Relaxed structures: Si7Ge5N16

In Si7Ge5N16, one Ge atom in 5 (site 1 of 5) was replaced by Al, Sb or Ce. All runs used one cell of 28 atoms, in which the atoms and the lattice relaxed.

Al substituting for Ge (site 1 of 5) in Si7Ge5N16 (P1), 1 in 5, spin-polarized, relaxed in PBEsol (VASP):
28
Lattice="-0.0242 -0.0191 -5.7438 3.9828 -6.8886 -0.0061 -8.0024 -0.0211 -0.0332" pbc="T T T"
N -3.931 -2.303 -4.963
Si -2.61 -3.36 -4.651
Al -5.653 -2.964 -4.687
Si -3.784 -0.618 -4.646
N -5.251 -4.77 -4.476
N -1.257 -2.272 -4.45
N -5.452 -0.13 -4.374
N -2.765 -4.158 -3.08
N -2.944 -0.311 -3.148
Ge -4.335 -5.146 -2.96
N -6.281 -2.41 -3.018
Ge -1.344 -1.196 -2.969
Si -6.283 -0.702 -2.936
N -7.911 -0.066 -2.949
N -0.048 -4.508 -2.061
Ge 0.222 -6.302 -1.786
Si -1.653 -3.912 -1.751
Si 1.349 -3.499 -1.731
N -1.512 -6.885 -1.586
N 2.595 -4.741 -1.483
N -1.329 -2.224 -1.471
N 1.144 -2.629 -0.25
N -2.297 -4.48 -0.212
N 1.039 -6.578 -0.147
Ge -2.372 -6.327 -0.067
Si -0.338 -1.786 -0.105
N -0.103 -0.04 -0.069
Si 2.571 -5.746 -0.043

Sb substituting for Ge (site 1 of 5) in Si7Ge5N16 (P1), 1 in 5, spin-polarized, relaxed in PBEsol (VASP):
28
Lattice="-0.0943 -0.0449 -5.8073 4.0192 -6.8814 0.0107 -8.1297 -0.0517 -0.1297" pbc="T T T"
Sb -5.742 -2.888 -5.027
N -3.794 -2.261 -4.947
Si -2.582 -3.433 -4.66
Si -3.832 -0.57 -4.677
N -5.353 -4.857 -4.607
N -1.25 -2.323 -4.471
N -5.577 -0.229 -4.485
N -2.981 -0.244 -3.2
N -2.843 -4.241 -3.115
N -6.436 -2.448 -3.14
N -8.062 -0.121 -3.069
Ge -4.437 -5.202 -3.05
Ge -1.396 -1.194 -3.027
Si -6.437 -0.72 -3.008
N -0.155 -4.562 -2.187
Si 1.24 -3.589 -1.852
Ge 0.154 -6.33 -1.798
Si -1.739 -3.931 -1.776
N -5.601 -0.091 -1.627
N 2.571 -4.718 -1.503
N -1.508 -2.215 -1.514
N 0.873 -2.721 -0.434
N -2.316 -4.517 -0.204
Si -0.486 -1.753 -0.169
N 1.02 -6.503 -0.148
Ge -2.46 -6.375 -0.101
Si 2.596 -5.741 -0.059
N -0.13 -0.037 -0.082

Ce substituting for Ge (site 1 of 5) in Si7Ge5N16 (P1), 1 in 5, relaxed in PBEsol (VASP):
28
Lattice="-0.1241 -0.0325 -5.8042 4.0395 -6.8717 0.046 -8.1922 -0.0642 -0.1705" pbc="T T T"
Ge -2.63 -6.411 -5.88
Ce -5.749 -2.836 -5.29
N -3.753 -2.203 -5.011
Si -3.862 -0.538 -4.662
N -5.427 -4.901 -4.569
Si -2.603 -3.41 -4.641
N -1.235 -2.34 -4.451
N -5.638 -0.266 -4.504
N -6.536 -2.469 -3.204
N -3.013 -0.247 -3.182
N -2.895 -4.223 -3.102
N -8.123 -0.126 -3.075
Ge -4.5 -5.192 -3.042
Ge -1.402 -1.186 -3.022
Si -6.509 -0.779 -3.017
N -0.207 -4.582 -2.174
Si 1.188 -3.582 -1.909
Si -1.784 -3.92 -1.768
Ge 0.122 -6.338 -1.749
N -5.639 -0.18 -1.608
N -1.575 -2.204 -1.504
N 2.569 -4.656 -1.426
N 0.845 -2.667 -0.509
N -2.35 -4.521 -0.192
Si -0.517 -1.748 -0.179
N 1.007 -6.46 -0.105
N -0.139 -0.039 -0.086
Si 2.598 -5.737 0.009
